Crystal record: GdCoBC (Cc)

GdCoBC was built from PrCoC2 (Cc) by replacing Pr by Gd, then replacing 50% of the C by B in an ordered pattern.

Our DFT code relaxed the cell in PBEsol, with our DFT code's soft PAW datasets, plane waves to 420 eV, Gaussian smearing of 0.1 eV. That geometry also served for the hybrid HSE06 (our DFT code). A copy was also relaxed with the machine-learned potential PET-OMat-S.

Computing times, on virtual CPUs of a shared AMD EPYC server
Method | k-points | One run
PBEsol (our DFT code) | 10×10×5 | 3.3 min on 1 CPU
r2SCAN (our DFT code) | 10×10×5 | 2.2 min on 2 CPUs
HSE06 (our DFT code) | 5×5×3 | 2.1 min on 2 CPUs
PET-OMat-S | n/a | under 1 s on 1 CPU
PBEsol+DMFT (w2dynamics) | 10×10×6 | not given
One run is the wall time to compute the 8-atom cell from scratch, at fixed geometry with those k-points, plus any analysis of its bands, orbitals and charges, which differs between methods. DMFT's k-points and times are for primitive cells, which can have fewer atoms, and one run covers its bands and all the iterations of its loop.

The formation energy's elemental references include diamond-cubic C. PBEsol: Without U the 4f levels lie too near the Fermi level. HSE06: An open 4f shell can settle in one of several states, which need not be the lowest. Bulk GdCoBC was computed with parallel spins. At its relaxed geometry under PBEsol, the lower of two antiparallel starts ends within 15 meV per magnetic atom, so the true order is left open.

The crystal is monoclinic (Cc). Its primitive cell in extended XYZ format, in Å:
8
Lattice="2.6421 -2.6399 0.0473 2.6421 2.6399 0.0473 -1.3936 0 7.1811" pbc="T T T"
B 3.258 0.981 1.698
B 2.561 -0.981 5.288
C 2.6 0.32 0.52
C 1.903 -0.32 4.11
Co 1.9 -0.333 2.253
Co 1.203 0.333 5.844
Gd 2.648 -2.293 0.114
Gd 1.951 2.293 3.705

At 0 K, PET-OMat-S finds no imaginary vibration in a supercell of 32 atoms. Its PBEsol energy of mixing from GdCoC2 and GdCoB2 in the Cc structure is −16 meV/atom.

Method | Formation energy (eV/atom) | Spin moment per atom (μB) | Volume per atom (Å³) | Bulk modulus (GPa)
PBEsol | −0.388 | 1.73 | 12.57 | n/a
PET-OMat-S | −0.365 | n/a | 13.13 | 148
HSE06 | n/a | 2.04 | n/a | n/a

It has no band gap in PBEsol. The hybrid HSE06 in the program VASP has no result, as it failed a test of convergence. Dynamical mean-field theory (PBEsol+DMFT in w2dynamics; U = 7.3 eV and J = 0.88 eV on Co d; no 4f states) describes the paramagnet at 600 K. Such results depend on U and J. The paramagnet is a Fermi liquid. It has a mass enhancement of 1.3 and no large unscreened d moment.